Relaxed structures: RbKLi2Se2

In RbKLi2Se2, every Li atom was replaced by Na or Ag. Each began in the structure of RbKLi2Se2, and the atoms and the lattice relaxed within its symmetry.

RbKLi2Se2 (P4mm), relaxed in PBEsol+D3(BJ)-ATM (our DFT code):
{"group": "P4mm", "cell": {"a": 4.418, "c": 7.177}, "sites": [["K", "1b", 0.5, 0.5, 0.3168], ["Li", "2c", 0, 0.5, 0.6525], ["Rb", "1a", 0, 0, 0.9997], ["Se", "1a", 0, 0, 0.4634], ["Se", "1b", 0.5, 0.5, 0.8396]]}

RbKLi2Se2 (P4mm), relaxed in r2SCAN+rVV10 (our DFT code):
{"group": "P4mm", "cell": {"a": 4.526, "c": 7.337}, "sites": [["K", "1b", 0.5, 0.5, 0.3196], ["Li", "2c", 0, 0.5, 0.6524], ["Rb", "1a", 0, 0, 0.9982], ["Se", "1a", 0, 0, 0.4646], ["Se", "1b", 0.5, 0.5, 0.8372]]}

RbKLi2Se2 (P4mm), relaxed in vdW-DF-C09 (SIESTA):
{"group": "P4mm", "cell": {"a": 4.515, "c": 7.303}, "sites": [["K", "1b", 0.5, 0.5, 0.3191], ["Li", "2c", 0, 0.5, 0.6524], ["Rb", "1a", 0, 0, 0.9973], ["Se", "1a", 0, 0, 0.4614], ["Se", "1b", 0.5, 0.5, 0.8419]]}

RbKNa2Se2 (P4mm), relaxed in PBEsol+D3(BJ)-ATM (our DFT code):
{"group": "P4mm", "cell": {"a": 4.659, "c": 7.652}, "sites": [["K", "1b", 0.5, 0.5, 0.3021], ["Na", "2c", 0, 0.5, 0.6538], ["Rb", "1a", 0, 0, 0.0061], ["Se", "1a", 0, 0, 0.4353], ["Se", "1b", 0.5, 0.5, 0.8734]]}

RbKNa2Se2 (P4mm), relaxed in TM (VASP):
{"group": "P4mm", "cell": {"a": 4.739, "c": 7.794}, "sites": [["K", "1b", 0.5, 0.5, 0.3053], ["Na", "2c", 0, 0.5, 0.653], ["Rb", "1a", 0, 0, 0.0049], ["Se", "1a", 0, 0, 0.4391], ["Se", "1b", 0.5, 0.5, 0.8693]]}

RbKAg2Se2 (P4mm), relaxed in PBEsol (VASP):
{"group": "P4mm", "cell": {"a": 4.491, "c": 7.805}, "sites": [["Ag", "2c", 0, 0.5, 0.6518], ["K", "1b", 0.5, 0.5, 0.3248], ["Rb", "1a", 0, 0, 0.9974], ["Se", "1a", 0, 0, 0.4438], ["Se", "1b", 0.5, 0.5, 0.855]]}

RbKAg2Se2 (P4mm), relaxed in PBEsol+D3(BJ)-ATM (our DFT code):
{"group": "P4mm", "cell": {"a": 4.391, "c": 7.655}, "sites": [["Ag", "2c", 0, 0.5, 0.6519], ["K", "1b", 0.5, 0.5, 0.3155], ["Rb", "1a", 0, 0, 0.0034], ["Se", "1a", 0, 0, 0.4385], ["Se", "1b", 0.5, 0.5, 0.8633]]}

RbKAg2Se2 (P4mm), relaxed in r2SCAN+rVV10 (our DFT code):
{"group": "P4mm", "cell": {"a": 4.524, "c": 7.779}, "sites": [["Ag", "2c", 0, 0.5, 0.6519], ["K", "1b", 0.5, 0.5, 0.3208], ["Rb", "1a", 0, 0, 0.9991], ["Se", "1a", 0, 0, 0.44], ["Se", "1b", 0.5, 0.5, 0.8607]]}

RbKAg2Se2 (P4mm), relaxed in TM (VASP):
{"group": "P4mm", "cell": {"a": 4.488, "c": 7.831}, "sites": [["Ag", "2c", 0, 0.5, 0.6519], ["K", "1b", 0.5, 0.5, 0.3249], ["Rb", "1a", 0, 0, 0.9971], ["Se", "1a", 0, 0, 0.4394], ["Se", "1b", 0.5, 0.5, 0.8594]]}

RbKAg2Se2 (P4mm), relaxed in vdW-DF-C09 (SIESTA):
{"group": "P4mm", "cell": {"a": 4.486, "c": 7.695}, "sites": [["Ag", "2c", 0, 0.5, 0.6516], ["K", "1b", 0.5, 0.5, 0.3217], ["Rb", "1a", 0, 0, 0.9977], ["Se", "1a", 0, 0, 0.4363], ["Se", "1b", 0.5, 0.5, 0.8655]]}
